Relaxed structures: InGa2Sb3

In InGa2Sb3, one In atom in 6 was replaced by Mg, Al or Hg. All runs used one cell of 36 atoms, in which the atoms and the lattice relaxed.

InGa2Sb3 (C2), relaxed in PBEsol:
{"group": "C2", "cell": {"a": 7.851, "b": 9.412, "c": 7.836, "beta": 92.94}, "sites": [["Ga", "2a", 0, 0.2715, 0], ["Ga", "2a", 0, 0.602, 0], ["Ga", "2b", 0, 0.4487, 0.5], ["Ga", "2b", 0, 0.7579, 0.5], ["In", "2a", 0, 0.9317, 0], ["In", "2b", 0, 0.0879, 0.5], ["Sb", "4c", 0.2299, 0.4817, 0.2419], ["Sb", "4c", 0.2372, 0.3153, 0.7345], ["Sb", "4c", 0.2439, 0.6531, 0.7566]]}

Mg substituting for In in InGa2Sb3 (C2), 1 in 6, relaxed in PBEsol:
36
Lattice="0 -9.3951 0 -4.1239 -4.6975 -7.9247 7.6315 0 -7.6153" pbc="T T T"
Ga 3.549 -11.836 -13.589
Ga 3.541 -8.928 -13.581
In 3.563 -5.548 -13.583
Sb 1.75 -7.647 -11.791
Sb 1.716 -10.815 -11.624
Sb 5.486 -9.217 -11.594
Sb 1.507 -4.512 -11.612
Ga -0.259 -11.949 -9.783
In -0.249 -8.773 -9.78
Ga -0.295 -5.666 -9.814
Ga 3.662 -10.189 -9.674
Ga 3.662 -7.2 -9.674
In 3.662 -3.948 -9.674
Sb -2.194 -10.846 -7.888
Sb -2.013 -4.533 -7.937
Sb 1.837 -9.217 -7.754
Sb 1.698 -6.124 -7.848
Sb -2.254 -7.675 -7.747
Sb 5.817 -4.512 -7.736
Sb 5.608 -1.42 -7.724
Sb 5.574 -7.647 -7.557
Sb 1.63 -2.938 -7.633
Mg -0.154 -10.346 -5.866
Ga -0.154 -7.183 -5.866
Ga -0.154 -4.274 -5.866
Ga 3.782 -8.928 -5.767
In 3.76 -5.548 -5.765
Ga 3.774 -2.441 -5.759
Sb -1.938 -2.938 -4.1
Sb 1.946 -7.675 -3.985
Sb -2.006 -6.124 -3.885
Sb 1.705 -4.533 -3.796
Sb 1.886 -1.451 -3.844
In -0.059 -8.773 -1.953
Ga -0.013 -5.666 -1.918
Ga -0.049 -2.554 -1.949

Al substituting for In in InGa2Sb3 (C2), 1 in 6, relaxed in PBEsol:
36
Lattice="0 -9.4112 0 -4.1275 -4.7056 -7.9188 7.5776 0 -7.5794" pbc="T T T"
Ga 3.515 -11.853 -13.555
In 3.494 -5.534 -13.568
Ga 3.493 -8.924 -13.549
Sb 1.703 -7.645 -11.776
Sb 1.719 -10.822 -11.574
Sb 1.433 -4.521 -11.563
Sb 5.528 -6.143 -11.461
Ga -0.276 -11.983 -9.757
In -0.268 -8.809 -9.765
Ga -0.318 -5.778 -9.763
Ga 3.619 -10.019 -9.644
Ga 3.619 -7.237 -9.644
In 3.619 -3.959 -9.644
Sb -2.009 -4.504 -7.942
Sb -2.146 -10.811 -7.824
Sb -2.282 -7.642 -7.762
Sb 1.711 -6.143 -7.826
Sb 5.806 -4.521 -7.724
Sb 5.52 -1.41 -7.714
Sb 1.704 -9.249 -7.621
Sb 1.605 -2.944 -7.61
Sb 5.536 -7.645 -7.512
Al -0.169 -10.492 -5.854
Ga -0.169 -7.278 -5.854
Ga -0.169 -4.321 -5.854
Ga 3.746 -8.924 -5.739
In 3.745 -5.534 -5.72
Ga 3.724 -2.442 -5.733
Sb -2.043 -9.249 -4.088
Sb -1.944 -2.944 -4.098
Sb 1.943 -7.642 -3.946
Sb 1.807 -1.4 -3.884
Sb 1.67 -4.504 -3.766
Ga -0.062 -2.572 -1.951
In -0.07 -8.809 -1.943
Ga -0.02 -5.778 -1.946

Hg substituting for In in InGa2Sb3 (C2), 1 in 6, relaxed in PBEsol:
36
Lattice="0 -9.392 0 -4.1022 -4.696 -7.9158 7.6732 0 -7.6486" pbc="T T T"
Ga 3.617 -11.799 -13.609
Ga 3.611 -8.877 -13.607
In 3.613 -5.512 -13.611
Sb 1.786 -7.669 -11.81
Sb 1.761 -10.844 -11.633
Sb 5.5 -9.261 -11.585
Sb 1.541 -4.542 -11.633
Ga -0.225 -11.928 -9.782
In -0.22 -8.749 -9.787
Ga -0.236 -5.657 -9.793
Ga 3.704 -10.214 -9.694
Ga 3.704 -7.241 -9.694
In 3.704 -4.027 -9.694
Sb -2.178 -10.826 -7.907
Sb -1.981 -4.538 -7.927
Sb 1.908 -9.261 -7.804
Sb -2.234 -7.667 -7.76
Sb 1.732 -6.161 -7.848
Sb 5.867 -4.542 -7.755
Sb 5.646 -1.452 -7.755
Sb 1.704 -2.982 -7.678
Sb 5.622 -7.669 -7.578
Hg -0.133 -10.259 -5.87
Ga -0.133 -7.138 -5.87
Ga -0.133 -4.159 -5.87
Ga 3.797 -8.877 -5.782
In 3.795 -5.512 -5.778
Ga 3.791 -2.407 -5.78
Sb -1.969 -2.982 -4.062
Sb 1.968 -7.667 -3.98
Sb -1.997 -6.161 -3.892
Sb 1.715 -4.538 -3.813
Sb 1.913 -1.434 -3.833
In -0.045 -8.749 -1.953
Ga -0.041 -2.536 -1.958
Ga -0.029 -5.657 -1.947
